Relaxed structures: NaInSeTe

Films of NaInSeTe with (100) faces were cut to different thicknesses. Each has the bulk's composition, and bare surfaces. Indices refer to the conventional cell of the ordered crystal (C2/m). On the tetragonal axes of the simpler crystal in which Se and Te aren't told apart, (100) is of the type {100}. The in-plane lattice was held at the bulk's, and all atoms relaxed.

NaInSeTe (C2/m), relaxed in PBEsol (VASP):
{"group": "C2/m", "cell": {"a": 11.028, "b": 6.982, "c": 7.93, "beta": 133.65}, "sites": [["In", "4h", 0, 0.2406, 0.5], ["Na", "4g", 0, 0.2491, 0], ["Se", "4i", 0.1811, 0, 0.4974], ["Te", "4i", 0.1871, 0.5, 0.8757]]}

The (100) surface of NaInSeTe (C2/m), 4.0 Å film, relaxed in PBEsol (VASP):
8
Lattice="6.9823 0 0 0 7.9312 0 0 0 15.9869" pbc="T T F"
Te 5.237 0.548 6.515
Se 1.746 3.798 6.875
In 0.041 2.142 7.993
In 3.451 2.142 7.993
Na 0.033 6.108 7.993
Na 3.458 6.108 7.993
Se 1.746 0.486 9.112
Te 5.237 3.736 9.472

The (100) surface of NaInSeTe (C2/m), 8.0 Å film, relaxed in PBEsol (VASP):
16
Lattice="6.9823 0 0 0 7.9312 0 0 0 19.9751" pbc="T T F"
Te 5.237 0.488 6.397
Se 1.746 3.741 6.509
In 0.051 2.201 7.699
In 3.44 2.201 7.699
Na 3.524 6.377 8.464
Na 6.95 6.377 8.464
Se 1.746 0.77 9.182
Te 5.237 3.707 9.289
Te 1.746 4.701 10.686
Se 5.237 7.639 10.793
Na 0.033 2.031 11.511
Na 3.459 2.031 11.511
In 3.542 6.208 12.276
In 6.932 6.208 12.276
Se 5.237 4.668 13.466
Te 1.746 7.92 13.578

The (100) surface of NaInSeTe (C2/m), 12.0 Å film, relaxed in PBEsol (VASP):
24
Lattice="6.9823 0 0 0 7.9312 0 0 0 23.9633" pbc="T T F"
Te 5.237 0.539 6.334
Se 1.746 3.717 6.544
In 0.057 2.159 7.751
In 3.434 2.159 7.751
Na 3.509 6.314 8.243
Na 6.964 6.314 8.243
Se 1.746 0.702 9.178
Te 5.237 3.684 9.326
Te 1.746 4.665 10.53
Se 5.237 7.706 10.574
Na 3.544 2.301 11.982
Na 6.929 2.301 11.982
In 3.548 6.267 11.982
In 6.925 6.267 11.982
Se 5.237 4.827 13.389
Te 1.746 7.868 13.433
Te 5.237 0.918 14.637
Se 1.746 3.9 14.785
Na 3.509 6.22 15.72
Na 6.964 6.22 15.72
In 0.057 2.443 16.213
In 3.434 2.443 16.213
Se 1.746 0.885 17.419
Te 5.237 4.063 17.629
